Relaxed structures from a DFT study of Mg on Cu's site in Cu2O (Pn-3m)

They can include metastable forms and reference structures, such as a clean host or a free molecule. Learned potentials proposed many of the starting structures, and made any amorphous part.

A periodic cell (Cu35MgO18, charge +1), relaxed in r2SCAN:
54
Lattice="0 -4.2466 -8.4931 -8.4931 0 4.2466 -4.2466 8.4931 0" pbc="T T T"
Mg -0.006 -4.238 -8.488
O -3.187 1.068 -7.448
Cu -4.226 -2.116 -6.384
Cu -2.124 0.019 -6.373
Cu -4.243 2.1 -6.359
Cu -6.38 4.247 -6.365
O -5.291 -1.055 -5.33
O -1.071 -1.049 -5.314
O -9.558 3.197 -5.3
O -5.296 3.194 -5.331
Cu -4.243 0.007 -4.257
Cu -6.358 2.134 -4.264
Cu -6.314 -2.082 -4.203
Cu -2.119 -2.116 -4.248
Cu -8.479 0.01 -4.243
Cu -10.602 2.119 -4.246
Cu -4.237 4.244 -4.248
Cu -8.492 4.258 -4.234
O -7.384 -3.147 -3.151
O -7.413 1.078 -3.195
O -3.192 1.073 -3.19
O -7.416 5.312 -3.183
Cu -2.169 -0.053 -2.163
Cu -4.29 6.325 -2.163
Cu -8.433 -2.077 -2.083
Cu -4.242 -2.123 -2.124
Cu -6.367 0.007 -2.128
Cu -8.474 2.121 -2.121
Cu -4.257 2.125 -2.129
Cu -6.365 4.24 -2.122
Cu -10.56 4.296 -2.085
O -5.317 -1.065 -1.068
O -9.539 3.17 -1.057
O -5.317 3.17 -1.057
O -5.341 7.395 -1.097
Cu -6.418 6.331 -0.05
Cu -8.497 0.003 -0.001
Cu -4.244 -0.01 -0.014
Cu -10.613 2.121 -0.002
Cu -6.374 2.115 0.012
Cu -2.133 2.13 -0.001
Cu -8.49 4.241 0.006
Cu -4.253 4.237 -0.006
Cu -10.613 6.362 -0.002
O -7.437 1.056 1.08
O -3.178 1.051 1.051
O -11.659 5.293 1.065
O -7.444 5.309 1.076
Cu -6.356 0.002 2.116
Cu -8.487 2.149 2.112
Cu -10.607 4.227 2.125
Cu -6.368 4.249 2.119
Cu -8.509 6.367 2.133
O -9.545 3.178 3.203

A periodic cell (Cu35MgO18, charge -1), relaxed in r2SCAN:
54
Lattice="0 -4.2466 -8.4931 -8.4931 0 4.2466 -4.2466 8.4931 0" pbc="T T T"
Mg -0.007 -4.24 -8.486
O -3.178 1.054 -7.43
Cu -4.255 -2.122 -6.391
Cu -2.122 -0.006 -6.369
Cu -4.236 2.074 -6.322
Cu -6.409 4.232 -6.336
O -1.067 -1.059 -5.3
O -5.286 -1.039 -5.329
O -9.543 3.194 -5.309
O -5.299 3.182 -5.304
Cu -8.501 0.021 -4.257
Cu -4.244 0.03 -4.263
Cu -6.322 -2.087 -4.23
Cu -2.122 -2.112 -4.233
Cu -10.581 2.103 -4.243
Cu -6.364 2.131 -4.241
Cu -2.121 2.119 -4.248
Cu -8.468 4.245 -4.25
Cu -4.227 4.231 -4.242
O -7.374 -3.143 -3.15
O -7.421 1.057 -3.193
O -3.202 1.085 -3.183
O -7.42 5.309 -3.179
Cu -4.261 6.347 -2.157
Cu -8.46 -2.101 -2.09
Cu -4.239 -2.123 -2.127
Cu -6.366 -0.003 -2.133
Cu -2.169 -0.029 -2.147
Cu -8.47 2.102 -2.115
Cu -4.261 2.142 -2.129
Cu -6.364 4.248 -2.119
Cu -10.557 4.274 -2.1
O -5.307 -1.062 -1.077
O -9.531 3.157 -1.061
O -5.312 3.189 -1.055
O -5.347 7.39 -1.1
Cu -8.505 0.017 -0.006
Cu -4.268 0.004 0.002
Cu -6.372 2.117 -0.007
Cu -2.156 2.15 0.001
Cu -8.49 4.219 0.012
Cu -4.232 4.227 0.007
Cu -6.411 6.336 -0.029
Cu -10.604 6.36 -0.02
O -11.659 5.307 1.047
O -7.436 1.066 1.058
O -3.193 1.053 1.064
O -7.452 5.296 1.073
Cu -6.321 0.016 2.084
Cu -8.499 2.173 2.075
Cu -6.37 4.25 2.117
Cu -10.61 4.253 2.121
Cu -8.484 6.372 2.14
O -9.558 3.194 3.184

A periodic cell (Cu35MgO18, atomic moments summing to 0.9 μB), relaxed in r2SCAN:
54
Lattice="0 -4.2466 -8.4931 -8.4931 0 4.2466 -4.2466 8.4931 0" pbc="T T T"
Mg -0.003 -4.24 -8.49
O -3.185 1.059 -7.443
Cu -4.24 -2.118 -6.385
Cu -2.126 0.008 -6.372
Cu -6.391 4.243 -6.355
Cu -4.243 2.087 -6.346
O -5.288 -1.047 -5.328
O -1.07 -1.05 -5.308
O -9.546 3.195 -5.304
O -5.298 3.189 -5.319
Cu -4.243 0.017 -4.259
Cu -6.36 2.134 -4.254
Cu -6.315 -2.084 -4.212
Cu -2.119 -2.112 -4.24
Cu -8.486 0.015 -4.246
Cu -10.594 2.112 -4.246
Cu -4.234 4.238 -4.246
Cu -8.48 4.253 -4.238
O -7.416 1.073 -3.192
O -3.195 1.077 -3.19
O -7.416 5.313 -3.179
O -7.379 -3.144 -3.149
Cu -2.167 -0.041 -2.157
Cu -4.28 6.331 -2.16
Cu -8.443 -2.083 -2.087
Cu -4.242 -2.122 -2.125
Cu -6.37 0.001 -2.131
Cu -8.475 2.118 -2.121
Cu -4.257 2.128 -2.128
Cu -6.363 4.246 -2.12
Cu -10.561 4.284 -2.092
O -5.317 -1.066 -1.072
O -9.536 3.167 -1.057
O -5.315 3.175 -1.059
O -5.346 7.391 -1.1
Cu -8.499 0.009 -0.003
Cu -4.255 -0.006 -0.011
Cu -10.612 2.121 -0.001
Cu -6.373 2.115 0.003
Cu -2.142 2.135 -0.002
Cu -8.49 4.232 0.01
Cu -4.247 4.232 -0.003
Cu -6.416 6.334 -0.041
Cu -10.613 6.358 -0.01
O -7.436 1.06 1.069
O -3.19 1.053 1.056
O -11.66 5.294 1.058
O -7.447 5.301 1.075
Cu -6.344 0.006 2.106
Cu -8.488 2.161 2.099
Cu -10.606 4.237 2.125
Cu -6.367 4.25 2.12
Cu -8.496 6.369 2.135
O -9.547 3.188 3.196

A periodic cell (Cu35MgO18, atomic moments summing to 0.9 μB), relaxed in r2SCAN:
54
Lattice="0 -4.2466 -8.4931 -8.4931 0 4.2466 -4.2466 8.4931 0" pbc="T T T"
O -3.163 1.09 -7.517
Cu -4.201 -2.129 -6.392
Cu -6.34 -0.052 -6.369
Cu -2.13 0.017 -6.437
Cu -4.235 2.063 -6.386
Cu -6.389 4.237 -6.376
O -5.333 3.125 -5.362
O -5.27 -1.099 -5.305
O -1.105 -1.042 -5.341
O -9.469 3.208 -5.349
Cu -8.492 0.047 -4.269
Cu -4.241 0.007 -4.263
Cu -10.552 2.138 -4.308
Cu -2.149 2.13 -4.279
Cu -4.285 4.203 -4.304
Cu -8.425 4.26 -4.257
Cu -6.32 -2.091 -4.162
Cu -2.131 -2.105 -4.247
Cu -6.375 2.099 -4.248
O -7.46 -3.177 -3.185
O -7.417 1.047 -3.159
O -3.194 1.075 -3.198
O -7.411 5.325 -3.157
Cu -4.357 6.317 -2.17
Cu -8.512 -2.106 -2.126
Cu -2.186 -0.054 -2.149
Cu -6.363 -0.019 -2.098
Cu -8.489 2.117 -2.123
Cu -4.264 2.119 -2.135
Cu -6.373 4.231 -2.108
Cu -10.634 4.267 -2.125
Cu -8.491 6.371 -2.102
O -9.572 3.181 -1.095
O -5.327 3.15 -1.051
O -5.358 7.404 -1.056
O -5.302 -1.07 -1.025
Cu -8.519 -0.003 -0.027
Cu -4.221 0.011 0.002
Cu -6.389 2.086 0.006
Cu -2.113 2.208 -0.042
Cu -8.496 4.211 -0.021
Cu -4.242 4.234 -0.033
Cu -6.401 6.316 -0.006
Cu -10.656 6.355 -0.023
O -3.126 1.093 1.019
O -11.756 5.302 1.002
O -7.459 1.031 1.072
O -7.425 5.23 1.066
Cu -8.506 2.206 2.037
Cu -6.274 0.013 2.056
Cu -10.664 4.279 2.066
Cu -8.435 6.348 2.112
O -9.553 3.268 3.12
Mg -8.344 0.114 3.93

A periodic cell (Cu79MgO40, charge +1), relaxed in r2SCAN:
120
Lattice="4.2466 8.4931 8.4931 8.4931 -4.2466 8.4931 4.2466 8.4931 -8.4931" pbc="T T T"
Cu 6.373 6.372 -4.245
Cu 4.251 8.497 -4.244
Cu 6.378 10.62 -4.238
O 5.302 5.311 -3.196
O 5.312 9.555 -3.183
Cu 6.363 4.249 -2.133
Cu 2.134 4.262 -2.126
Cu 4.249 6.376 -2.13
Cu 8.487 6.368 -2.129
Cu 6.374 8.493 -2.121
Cu 8.497 10.611 -2.12
O 3.199 3.201 -1.067
O 7.438 7.431 -1.061
O 7.424 11.668 -1.065
Cu 6.37 2.122 0
Cu 2.168 2.167 0.045
Cu 8.484 4.239 -0.009
Cu 4.261 4.258 0
Mg 12.73 4.254 0.006
Cu 6.375 6.372 0
Cu 10.605 6.377 0.001
Cu 4.247 8.493 0
Cu 8.491 8.497 0.001
Cu 6.364 10.61 0.002
Cu 8.484 12.729 -0.008
O 9.543 13.809 1.047
O 1.093 1.087 1.083
O 5.318 1.061 1.07
O 5.32 5.314 1.068
O 9.56 5.297 1.051
O 5.306 9.551 1.067
O 9.552 9.556 1.061
Cu 4.266 2.131 2.132
Cu 8.487 2.113 2.124
Cu 6.38 4.248 2.125
Cu 10.602 4.243 2.13
Cu 2.136 4.263 2.131
Cu 4.252 6.374 2.124
Cu 8.501 6.367 2.12
Cu 6.37 8.491 2.125
Cu 10.613 8.501 2.127
Cu 8.486 10.613 2.125
Cu 10.608 12.745 2.113
Cu 8.49 14.842 2.135
Cu 2.174 0.051 2.16
Cu 12.795 6.411 2.162
O 3.2 -1.062 3.197
O 3.189 3.185 3.186
O 7.44 3.186 3.186
O 11.687 3.193 3.17
O 7.436 7.429 3.182
O 11.669 7.435 3.189
O 7.426 11.673 3.189
O 11.663 11.677 3.174
Cu 8.498 0.001 4.249
Cu 6.38 2.123 4.25
Cu 10.622 2.127 4.236
Cu 4.253 4.243 4.245
Cu 8.495 4.247 4.25
Cu 6.375 6.367 4.241
Cu 8.491 8.492 4.244
Cu 12.734 8.495 4.248
Cu 10.608 10.616 4.243
Cu 8.489 12.738 4.243
Cu 12.726 12.738 4.235
Cu 4.263 0.001 4.259
Cu 10.612 6.372 4.253
Cu 6.365 10.614 4.256
O 5.325 1.061 5.32
O 9.561 1.066 5.302
O 5.319 5.302 5.305
O 9.549 5.312 5.311
O 5.299 9.548 5.322
O 9.547 9.553 5.306
O 13.799 9.553 5.307
O 13.789 13.799 5.297
Cu 4.198 6.327 6.335
Cu 14.815 12.685 6.333
Cu 8.497 -2.102 6.359
Cu 6.379 -0.008 6.381
Cu 8.501 2.126 6.369
Cu 6.375 4.236 6.367
Cu 10.617 4.249 6.367
Cu 8.484 6.373 6.374
Cu 12.736 6.364 6.369
Cu 6.382 8.497 6.363
Cu 10.607 8.49 6.368
Cu 14.852 8.475 6.362
Cu 8.5 10.625 6.367
Cu 12.722 10.607 6.36
O 7.444 -1.072 7.449
O 7.435 3.181 7.434
O 11.681 3.188 7.425
O 7.423 7.442 7.442
O 11.667 7.424 7.425
O 11.668 11.677 7.422
O 15.899 11.652 7.412
Cu 14.818 10.572 8.445
Cu 8.504 0.009 8.502
Cu 6.37 2.122 8.494
Cu 10.623 2.129 8.491
Cu 8.496 4.241 8.493
Cu 6.38 6.362 8.494
Cu 10.612 6.366 8.493
Cu 8.501 8.499 8.501
Cu 12.726 8.481 8.492
O 9.564 1.071 9.559
O 9.55 5.306 9.554
O 13.789 9.538 9.559
Cu 8.491 2.127 10.614
Cu 10.614 4.245 10.614
Cu 8.501 6.369 10.623
Cu 12.738 6.363 10.623
Cu 10.623 8.489 10.625
Cu 14.853 8.478 10.618
O 11.676 3.183 11.677
O 11.684 7.427 11.689
Cu 10.611 2.118 12.731
Cu 12.736 4.243 12.737
Cu 10.614 6.367 12.739

A periodic cell (Cu79MgO40, atomic moments summing to 0.9 μB), relaxed in r2SCAN:
120
Lattice="4.2466 8.4931 8.4931 8.4931 -4.2466 8.4931 4.2466 8.4931 -8.4931" pbc="T T T"
Cu 6.374 6.369 -4.245
Cu 4.249 8.494 -4.24
Cu 6.377 10.62 -4.239
O 5.304 5.311 -3.193
O 5.312 9.556 -3.184
Cu 6.365 4.248 -2.133
Cu 2.134 4.26 -2.128
Cu 4.249 6.375 -2.128
Cu 8.485 6.371 -2.129
Cu 6.373 8.495 -2.122
Cu 8.495 10.614 -2.121
O 3.203 3.204 -1.071
O 7.435 7.434 -1.061
O 7.424 11.67 -1.065
Cu 2.168 2.163 0.034
Cu 8.479 4.241 -0.005
Cu 4.261 4.259 -0.002
Mg 12.732 4.252 0.004
Cu 6.373 6.374 0
Cu 10.598 6.382 0.002
Cu 4.247 8.493 -0.001
Cu 8.49 8.497 0
Cu 6.365 10.611 0
Cu 8.489 12.726 -0.005
O 1.099 1.091 1.086
O 5.318 1.063 1.07
O 5.318 5.315 1.067
O 9.548 5.302 1.057
O 5.305 9.552 1.063
O 9.553 9.555 1.059
O 9.55 13.798 1.051
Cu 4.264 2.131 2.131
Cu 8.484 2.112 2.127
Cu 6.376 4.248 2.125
Cu 10.594 4.241 2.137
Cu 2.136 4.261 2.13
Cu 4.25 6.373 2.123
Cu 8.49 6.368 2.122
Cu 6.368 8.494 2.124
Cu 10.612 8.5 2.127
Cu 8.489 10.612 2.123
Cu 10.612 12.736 2.114
Cu 8.493 14.836 2.143
Cu 2.171 0.038 2.154
Cu 12.785 6.408 2.157
O 3.203 -1.068 3.198
O 3.189 3.185 3.186
O 7.437 3.185 3.187
O 11.683 3.187 3.181
O 7.432 7.434 3.184
O 11.668 7.438 3.191
O 7.431 11.675 3.186
O 11.671 11.673 3.177
Cu 8.495 -0.001 4.249
Cu 6.377 2.124 4.249
Cu 10.62 2.125 4.244
Cu 4.254 4.242 4.244
Cu 8.495 4.245 4.248
Cu 6.375 6.367 4.242
Cu 4.245 8.492 4.239
Cu 8.492 8.494 4.245
Cu 12.734 8.496 4.248
Cu 6.367 10.615 4.247
Cu 10.611 10.615 4.243
Cu 8.492 12.74 4.243
Cu 12.728 12.739 4.236
Cu 4.26 -0.001 4.257
Cu 10.612 6.372 4.251
O 5.319 1.065 5.316
O 9.556 1.064 5.305
O 5.321 5.299 5.302
O 9.553 5.307 5.309
O 5.303 9.553 5.311
O 9.552 9.553 5.305
O 13.8 9.553 5.306
O 13.786 13.804 5.296
Cu 4.209 6.332 6.339
Cu 14.818 12.697 6.34
Cu 8.494 -2.096 6.352
Cu 6.375 0.002 6.379
Cu 8.499 2.126 6.37
Cu 6.377 4.237 6.367
Cu 10.618 4.246 6.368
Cu 8.494 6.372 6.372
Cu 12.738 6.365 6.368
Cu 6.391 8.499 6.355
Cu 10.611 8.49 6.367
Cu 14.853 8.477 6.362
Cu 8.503 10.627 6.364
Cu 12.724 10.607 6.361
O 7.436 -1.061 7.444
O 7.435 3.182 7.435
O 11.682 3.187 7.428
O 7.435 7.437 7.437
O 11.67 7.424 7.425
O 15.894 11.647 7.408
O 11.669 11.675 7.421
Cu 8.499 0.012 8.498
Cu 6.37 2.122 8.493
Cu 10.623 2.128 8.492
Cu 8.497 4.242 8.493
Cu 6.387 6.356 8.493
Cu 10.614 6.365 8.492
Cu 8.506 8.497 8.497
Cu 12.727 8.48 8.493
Cu 10.617 10.615 8.492
Cu 14.821 10.576 8.456
O 9.565 1.068 9.557
O 9.553 5.304 9.552
O 13.785 9.536 9.562
Cu 8.494 2.124 10.614
Cu 10.615 4.243 10.614
Cu 8.503 6.366 10.622
Cu 12.737 6.364 10.619
Cu 10.622 8.49 10.624
Cu 14.854 8.479 10.618
O 11.676 3.182 11.677
O 11.682 7.427 11.685
Cu 10.612 2.119 12.732
Cu 10.613 6.369 12.738

A periodic cell (Cu35MgO18, charge +1), relaxed in HSE06:
54
Lattice="0 -4.2466 -8.4931 -8.4931 0 4.2466 -4.2466 8.4931 0" pbc="T T T"
Mg -0.005 -4.239 -8.489
O -3.189 1.075 -7.453
Cu -4.226 -2.121 -6.385
Cu -2.125 0.02 -6.377
Cu -4.242 2.116 -6.376
Cu -6.367 4.247 -6.377
O -5.29 -1.057 -5.331
O -1.07 -1.048 -5.317
O -9.564 3.2 -5.297
O -5.292 3.197 -5.34
Cu -4.242 0.009 -4.26
Cu -6.356 2.137 -4.267
Cu -6.32 -2.087 -4.211
Cu -2.118 -2.116 -4.249
Cu -8.479 0.01 -4.242
Cu -10.612 2.13 -4.247
Cu -4.234 4.245 -4.25
Cu -8.487 4.258 -4.236
O -7.399 -3.162 -3.167
O -7.413 1.08 -3.196
O -3.192 1.072 -3.19
O -7.415 5.313 -3.182
Cu -2.162 -0.044 -2.158
Cu -4.283 6.33 -2.154
Cu -8.443 -2.082 -2.093
Cu -4.242 -2.123 -2.125
Cu -6.367 0.008 -2.129
Cu -8.474 2.123 -2.122
Cu -4.257 2.123 -2.128
Cu -6.365 4.239 -2.121
Cu -10.568 4.288 -2.091
O -5.317 -1.067 -1.069
O -9.54 3.172 -1.057
O -5.317 3.168 -1.054
O -5.328 7.41 -1.081
Cu -8.498 0.003 0.001
Cu -4.248 -0.01 -0.013
Cu -10.613 2.121 -0.001
Cu -6.376 2.112 0.016
Cu -2.123 2.118 0
Cu -8.491 4.239 0.01
Cu -4.253 4.237 -0.006
Cu -6.412 6.336 -0.041
Cu -10.614 6.362 0
O -3.171 1.048 1.048
O -7.44 1.053 1.089
O -11.66 5.294 1.068
O -7.446 5.309 1.078
Cu -6.367 0.002 2.128
Cu -8.489 2.132 2.128
Cu -10.606 4.226 2.13
Cu -6.368 4.249 2.12
Cu -8.509 6.371 2.135
O -9.543 3.171 3.206

A periodic cell (Cu35MgO18, net moment 1 μB), relaxed in HSE06:
54
Lattice="0 -4.2466 -8.4931 -8.4931 0 4.2466 -4.2466 8.4931 0" pbc="T T T"
Mg -0.003 -4.241 -8.49
O -3.181 1.053 -7.439
Cu -4.246 -2.12 -6.382
Cu -2.124 0.002 -6.372
Cu -4.242 2.103 -6.361
Cu -6.381 4.243 -6.365
O -1.069 -1.05 -5.303
O -5.288 -1.044 -5.326
O -9.54 3.192 -5.307
O -5.301 3.184 -5.312
Cu -4.243 0.021 -4.262
Cu -6.322 -2.088 -4.221
Cu -2.119 -2.114 -4.24
Cu -8.489 0.016 -4.247
Cu -10.602 2.121 -4.247
Cu -6.362 2.132 -4.249
Cu -4.234 4.236 -4.248
Cu -8.475 4.252 -4.242
O -7.383 -3.148 -3.151
O -7.419 1.07 -3.19
O -3.197 1.079 -3.192
O -7.417 5.313 -3.178
Cu -2.162 -0.03 -2.152
Cu -4.271 6.336 -2.156
Cu -8.455 -2.089 -2.093
Cu -4.242 -2.123 -2.125
Cu -6.369 0.001 -2.13
Cu -8.476 2.118 -2.122
Cu -4.255 2.129 -2.127
Cu -6.363 4.246 -2.12
Cu -10.566 4.274 -2.097
O -5.315 -1.066 -1.073
O -9.534 3.165 -1.055
O -5.312 3.178 -1.06
O -5.342 7.394 -1.098
Cu -8.499 0.011 -0.001
Cu -4.26 -0.004 -0.007
Cu -10.613 2.122 0
Cu -6.371 2.117 -0.001
Cu -2.132 2.127 0
Cu -8.49 4.228 0.012
Cu -4.243 4.232 -0.001
Cu -6.409 6.337 -0.031
Cu -10.612 6.36 -0.011
O -7.433 1.065 1.062
O -3.197 1.056 1.059
O -11.661 5.295 1.053
O -7.447 5.297 1.074
Cu -6.354 0.006 2.115
Cu -8.49 2.146 2.113
Cu -10.608 4.245 2.124
Cu -6.367 4.25 2.12
Cu -8.49 6.37 2.132
O -9.552 3.194 3.192

A periodic cell (Cu35MgO18, charge -1), relaxed in HSE06:
54
Lattice="0 -4.2466 -8.4931 -8.4931 0 4.2466 -4.2466 8.4931 0" pbc="T T T"
Mg -0.005 -4.241 -8.487
O -3.172 1.039 -7.423
Cu -4.263 -2.12 -6.382
Cu -2.121 -0.015 -6.366
Cu -4.238 2.09 -6.34
Cu -6.396 4.233 -6.344
O -1.067 -1.06 -5.293
O -5.286 -1.031 -5.325
O -9.528 3.188 -5.317
O -5.303 3.173 -5.287
Cu -8.503 0.02 -4.257
Cu -4.245 0.033 -4.263
Cu -8.465 4.243 -4.252
Cu -6.326 -2.091 -4.238
Cu -2.123 -2.115 -4.23
Cu -10.589 2.108 -4.246
Cu -6.368 2.126 -4.234
Cu -2.121 2.12 -4.247
Cu -4.228 4.23 -4.244
O -7.426 1.055 -3.188
O -3.205 1.087 -3.187
O -7.422 5.308 -3.176
O -7.375 -3.145 -3.149
Cu -4.253 6.352 -2.154
Cu -8.47 -2.105 -2.096
Cu -4.24 -2.123 -2.127
Cu -6.369 -0.006 -2.133
Cu -2.162 -0.014 -2.143
Cu -8.476 2.104 -2.119
Cu -4.257 2.141 -2.127
Cu -10.564 4.258 -2.105
Cu -6.362 4.252 -2.119
O -5.306 -1.061 -1.078
O -9.528 3.155 -1.057
O -5.308 3.192 -1.061
O -5.346 7.391 -1.102
Cu -8.505 0.018 -0.005
Cu -4.27 0.005 0.003
Cu -6.367 2.122 -0.014
Cu -2.146 2.142 0.003
Cu -8.49 4.215 0.013
Cu -4.23 4.228 0.008
Cu -6.404 6.341 -0.018
Cu -10.605 6.363 -0.023
O -7.432 1.074 1.041
O -11.66 5.307 1.04
O -3.209 1.06 1.072
O -7.452 5.287 1.07
Cu -6.336 0.015 2.095
Cu -8.497 2.157 2.095
Cu -10.611 4.263 2.117
Cu -6.369 4.25 2.119
Cu -8.475 6.371 2.132
O -9.563 3.209 3.177

A periodic cell (Cu35MgO18, charge +1), relaxed in DD-RSH-CAM:
54
Lattice="0 -4.2466 -8.4931 -8.4931 0 4.2466 -4.2466 8.4931 0" pbc="T T T"
Mg -0.005 -4.239 -8.489
O -3.188 1.08 -7.453
Cu -4.226 -2.122 -6.386
Cu -2.125 0.02 -6.378
Cu -4.242 2.122 -6.383
Cu -6.362 4.247 -6.382
O -5.29 -1.058 -5.33
O -1.068 -1.049 -5.317
O -9.569 3.2 -5.297
O -5.292 3.198 -5.345
Cu -4.242 0.01 -4.261
Cu -6.355 2.137 -4.267
Cu -4.234 4.245 -4.251
Cu -6.324 -2.09 -4.214
Cu -2.118 -2.116 -4.25
Cu -8.48 0.009 -4.243
Cu -10.616 2.134 -4.248
Cu -8.486 4.257 -4.237
O -7.411 -3.173 -3.179
O -7.414 1.079 -3.197
O -3.191 1.071 -3.19
O -7.415 5.314 -3.181
Cu -2.157 -0.04 -2.154
Cu -8.446 -2.087 -2.097
Cu -4.243 -2.123 -2.125
Cu -6.367 0.009 -2.13
Cu -8.474 2.123 -2.122
Cu -4.257 2.123 -2.127
Cu -6.365 4.238 -2.121
Cu -10.572 4.284 -2.095
Cu -4.28 6.335 -2.15
O -5.318 -1.068 -1.069
O -9.541 3.173 -1.058
O -5.316 3.169 -1.054
O -5.316 7.422 -1.069
Cu -8.498 0.003 0.002
Cu -4.248 -0.01 -0.012
Cu -10.613 2.122 -0.001
Cu -6.376 2.111 0.016
Cu -2.118 2.114 0.001
Cu -8.491 4.238 0.011
Cu -4.252 4.239 -0.006
Cu -6.407 6.339 -0.038
Cu -10.614 6.362 0
O -3.166 1.048 1.048
O -7.44 1.052 1.094
O -11.663 5.295 1.068
O -7.445 5.31 1.077
Cu -6.372 0.002 2.133
Cu -8.49 2.126 2.134
Cu -10.606 4.226 2.131
Cu -6.367 4.249 2.12
Cu -8.509 6.372 2.135
O -9.544 3.166 3.206

A periodic cell (Cu35MgO18, net moment 1 μB), relaxed in DD-RSH-CAM:
54
Lattice="0 -4.2466 -8.4931 -8.4931 0 4.2466 -4.2466 8.4931 0" pbc="T T T"
Mg -0.003 -4.241 -8.491
O -3.176 1.059 -7.436
Cu -4.246 -2.119 -6.384
Cu -2.122 0.006 -6.365
Cu -4.242 2.115 -6.372
Cu -6.368 4.241 -6.381
O -5.285 -1.042 -5.327
O -1.064 -1.048 -5.299
O -9.543 3.191 -5.309
O -5.307 3.182 -5.315
Cu -4.245 0.025 -4.265
Cu -6.361 2.123 -4.251
Cu -4.234 4.233 -4.252
Cu -6.326 -2.089 -4.224
Cu -2.12 -2.11 -4.239
Cu -8.491 0.013 -4.249
Cu -10.613 2.138 -4.243
Cu -8.474 4.253 -4.243
O -7.391 -3.156 -3.159
O -7.422 1.069 -3.188
O -3.201 1.079 -3.193
O -7.417 5.317 -3.177
Cu -2.159 -0.027 -2.151
Cu -4.268 6.339 -2.153
Cu -8.457 -2.091 -2.096
Cu -4.242 -2.123 -2.125
Cu -6.366 0 -2.132
Cu -8.477 2.115 -2.12
Cu -4.255 2.131 -2.129
Cu -6.366 4.247 -2.118
Cu -10.57 4.271 -2.099
O -5.315 -1.07 -1.074
O -9.531 3.165 -1.054
O -5.31 3.179 -1.062
O -5.334 7.402 -1.09
Cu -8.498 0.015 0.003
Cu -4.26 -0.005 -0.006
Cu -10.613 2.122 0
Cu -6.372 2.126 0.001
Cu -2.12 2.109 -0.005
Cu -8.489 4.224 0.015
Cu -4.242 4.234 0.001
Cu -6.404 6.338 -0.028
Cu -10.611 6.356 -0.011
O -11.666 5.293 1.049
O -7.426 1.068 1.065
O -3.193 1.057 1.06
O -7.45 5.294 1.075
Cu -6.366 0.008 2.132
Cu -8.491 2.133 2.124
Cu -10.61 4.241 2.117
Cu -6.367 4.25 2.121
Cu -8.489 6.369 2.134
O -9.556 3.188 3.189

A periodic cell (Cu35MgO18, charge -1), relaxed in DD-RSH-CAM:
54
Lattice="0 -4.2466 -8.4931 -8.4931 0 4.2466 -4.2466 8.4931 0" pbc="T T T"
Mg -0.005 -4.241 -8.487
O -3.174 1.041 -7.423
Cu -4.261 -2.12 -6.381
Cu -2.121 -0.013 -6.365
Cu -4.238 2.093 -6.343
Cu -6.393 4.235 -6.346
O -1.066 -1.059 -5.294
O -5.286 -1.033 -5.326
O -9.527 3.188 -5.316
O -5.301 3.174 -5.289
Cu -8.501 0.018 -4.256
Cu -4.245 0.03 -4.261
Cu -8.466 4.245 -4.25
Cu -6.33 -2.094 -4.238
Cu -2.122 -2.115 -4.231
Cu -10.59 2.109 -4.246
Cu -6.367 2.125 -4.235
Cu -4.229 4.231 -4.245
O -7.39 -3.159 -3.163
O -7.426 1.056 -3.186
O -3.206 1.086 -3.188
O -7.421 5.31 -3.175
Cu -4.253 6.354 -2.151
Cu -8.471 -2.107 -2.099
Cu -4.24 -2.123 -2.127
Cu -6.369 -0.006 -2.133
Cu -2.158 -0.014 -2.142
Cu -8.476 2.106 -2.119
Cu -4.257 2.139 -2.127
Cu -10.568 4.258 -2.108
Cu -6.362 4.253 -2.119
O -5.307 -1.063 -1.078
O -9.528 3.156 -1.057
O -5.307 3.191 -1.062
O -5.333 7.405 -1.088
Cu -8.503 0.017 -0.004
Cu -4.269 0.004 0.002
Cu -10.614 2.12 0
Cu -6.368 2.123 -0.013
Cu -2.145 2.141 0.002
Cu -8.489 4.218 0.011
Cu -4.232 4.23 0.007
Cu -6.401 6.343 -0.018
Cu -10.606 6.362 -0.022
O -7.433 1.075 1.043
O -11.661 5.306 1.041
O -3.209 1.059 1.071
O -7.451 5.288 1.07
Cu -6.339 0.013 2.097
Cu -8.496 2.154 2.097
Cu -10.611 4.261 2.116
Cu -6.369 4.25 2.119
Cu -8.477 6.37 2.131
O -9.561 3.208 3.176
